Relaxed structures: Sr3Ga2O6

In Sr3Ga2O6, every O atom was replaced by S or Se. Each began in the structure of Sr3Ga2O6, and the atoms and the lattice relaxed within its symmetry.

Sr3Ga2O6 (I4/mmm), relaxed in SCAN+rVV10 (VASP):
{"group": "I4/mmm", "cell": {"a": 3.843, "c": 20.139}, "sites": [["Ga", "4e", 0, 0, 0.3962], ["O", "4e", 0, 0, 0.3034], ["O", "8g", 0, 0.5, 0.0844], ["Sr", "2a", 0, 0, 0], ["Sr", "4e", 0, 0, 0.1818]]}

Sr3Ga2O6 (I4/mmm), relaxed in HISS (our DFT code):
{"group": "I4/mmm", "cell": {"a": 3.825, "c": 20.103}, "sites": [["Ga", "4e", 0, 0, 0.396], ["O", "4e", 0, 0, 0.3039], ["O", "8g", 0, 0.5, 0.0845], ["Sr", "2a", 0, 0, 0], ["Sr", "4e", 0, 0, 0.1818]]}

Sr3Ga2S6 (I4/mmm), unstable to distortion according to a learned potential, relaxed in LDA (VASP):
{"group": "I4/mmm", "cell": {"a": 4.584, "c": 23.664}, "sites": [["Ga", "4e", 0, 0, 0.39], ["S", "4e", 0, 0, 0.2964], ["S", "8g", 0, 0.5, 0.0817], ["Sr", "2a", 0, 0, 0], ["Sr", "4e", 0, 0, 0.1738]]}

Sr3Ga2S6 (I4/mmm), unstable to distortion according to a learned potential, relaxed in SCAN+rVV10 (VASP):
{"group": "I4/mmm", "cell": {"a": 4.652, "c": 24.022}, "sites": [["Ga", "4e", 0, 0, 0.39], ["S", "4e", 0, 0, 0.2974], ["S", "8g", 0, 0.5, 0.0821], ["Sr", "2a", 0, 0, 0], ["Sr", "4e", 0, 0, 0.1737]]}

Sr3Ga2S6 (I4/mmm), unstable to distortion according to a learned potential, relaxed in HISS (our DFT code):
{"group": "I4/mmm", "cell": {"a": 4.649, "c": 23.992}, "sites": [["Ga", "4e", 0, 0, 0.3897], ["S", "4e", 0, 0, 0.2978], ["S", "8g", 0, 0.5, 0.0823], ["Sr", "2a", 0, 0, 0], ["Sr", "4e", 0, 0, 0.1733]]}

Sr3Ga2S6 (I4/mmm), unstable to distortion according to a learned potential, relaxed in HSE06 (our DFT code):
{"group": "I4/mmm", "cell": {"a": 4.668, "c": 24.107}, "sites": [["Ga", "4e", 0, 0, 0.3897], ["S", "4e", 0, 0, 0.2975], ["S", "8g", 0, 0.5, 0.0821], ["Sr", "2a", 0, 0, 0], ["Sr", "4e", 0, 0, 0.1732]]}

Sr3Ga2Se6 (I4/mmm), unstable to distortion according to a learned potential, relaxed in LDA (VASP):
{"group": "I4/mmm", "cell": {"a": 4.803, "c": 24.822}, "sites": [["Ga", "4e", 0, 0, 0.3886], ["Se", "4e", 0, 0, 0.2944], ["Se", "8g", 0, 0.5, 0.0812], ["Sr", "2a", 0, 0, 0], ["Sr", "4e", 0, 0, 0.1725]]}

Sr3Ga2Se6 (I4/mmm), unstable to distortion according to a learned potential, relaxed in SCAN+rVV10 (VASP):
{"group": "I4/mmm", "cell": {"a": 4.878, "c": 25.212}, "sites": [["Ga", "4e", 0, 0, 0.3891], ["Se", "4e", 0, 0, 0.2958], ["Se", "8g", 0, 0.5, 0.0813], ["Sr", "2a", 0, 0, 0], ["Sr", "4e", 0, 0, 0.1728]]}

Sr3Ga2Se6 (I4/mmm), unstable to distortion according to a learned potential, relaxed in HISS (our DFT code):
{"group": "I4/mmm", "cell": {"a": 4.882, "c": 25.175}, "sites": [["Ga", "4e", 0, 0, 0.3885], ["Se", "4e", 0, 0, 0.296], ["Se", "8g", 0, 0.5, 0.0815], ["Sr", "2a", 0, 0, 0], ["Sr", "4e", 0, 0, 0.1719]]}

Sr3Ga2Se6 (I4/mmm), unstable to distortion according to a learned potential, relaxed in HSE06 (our DFT code):
{"group": "I4/mmm", "cell": {"a": 4.897, "c": 25.293}, "sites": [["Ga", "4e", 0, 0, 0.3885], ["Se", "4e", 0, 0, 0.2957], ["Se", "8g", 0, 0.5, 0.0813], ["Sr", "2a", 0, 0, 0], ["Sr", "4e", 0, 0, 0.1719]]}
